In2SnGeGa2Se6 (Amm2)

In2SnGeGa2Se6 was modelled from InGeGaTe3 (I4mm; itself made from InTe by substitution) by replacing 50% of the Ge by Sn in an ordered pattern, then replacing Te by Se.

Method
Our DFT code relaxed the cell in r2SCAN, with our DFT code's soft PAW datasets, plane waves to 500 eV, Gaussian smearing of 0.1 eV. A copy was also relaxed with the hybrid HSE06 (our DFT code), PBEsol (our DFT code) and the machine-learned potential PET-OMat-S.

Computing times, on virtual CPUs of a shared AMD EPYC server
Method | k-points | One run
r2SCAN (our DFT code) | 5×5×5 | 2 min on 1 CPU
r2SCAN (GPAW) | 5×5×5 | not given
PBEsol (our DFT code) | 5×5×5 | 1.9 min on 1 CPU
rMS-RPBEl (VASP) | 5×5×5 | not given
r2SCAN+SOC (our DFT code) | 5×5×5 | 2.7 min on 4 CPUs
HSE06 (our DFT code) | 5×5×5 | 93 s on 8 CPUs
PET-OMat-S | n/a | under 1 s on 1 CPU
One run is the wall time to compute the 12-atom cell from scratch, at fixed geometry with those k-points, plus any analysis of its bands, orbitals and charges, which differs between methods.

HSE06 tends to make a metal's bands too wide and its moments too large, so a GGA is often nearer to measurement. The density of states is a broadened average over interpolated bands, and can be 20% or more from the value at the Fermi level itself.

Structure
The crystal is orthorhombic (Amm2). Its primitive cell in POSCAR format:
In2SnGeGa2Se6
1.0
4.0375 4.0375 0
4.0445 -4.0445 0
-2.0188 -2.0188 -8.7654
Ga Sn Ge In Se
2 1 1 2 6
Direct
0.6646 0 0.3291
0.1673 0.5 0.3347
0.8295 0.5 0.659
0.3207 0 0.6413
0.993 0 0.986
0.4998 0.5 0.9996
0.6674 0.5 0.3348
0.1744 0 0.3488
0.832 0 0.664
0.3355 0.5 0.6709
0.5079 0 0.0157
0.008 0.5 0.0161

Stability
At 0 K, PET-OMat-S finds it unstable, with imaginary vibration at the zone centre (down to 78i cm⁻¹).

Properties
Property | r2SCAN | HSE06 | PBEsol | PET-OMat-S
Formation energy (eV/atom) | −0.376 | −0.343 | −0.360 | −0.357
Volume per atom (Å³) | 23.86 | 23.83 | 23.05 | 24.46
Density of states within 0.4 eV of E_F (states/eV per atom) | 0.35 | 0.30 | 0.36 | n/a

It has no band gap in r2SCAN. It has none in HSE06 either.